Relaxed structures: Tl3AsSe4

In Tl3AsSe4, a fraction x of the As atoms was replaced by Nb. Every composition used one cell of 16 atoms with 2 of these sites, and the atoms and the lattice relaxed.

Tl3AsSe4 (I-43m), relaxed in PBE (GPAW):
{"group": "I-43m", "cell": {"a": 7.997}, "sites": [["As", "2a", 0, 0, 0], ["Se", "8c", 0.1713, 0.1713, 0.1713], ["Tl", "6b", 0, 0, 0.5]]}

Tl3NbSe4 (I-43m), relaxed in PBE (GPAW):
{"group": "I-43m", "cell": {"a": 8.025}, "sites": [["Nb", "2a", 0, 0, 0], ["Se", "8c", 0.1738, 0.1738, 0.1738], ["Tl", "6b", 0, 0, 0.5]]}
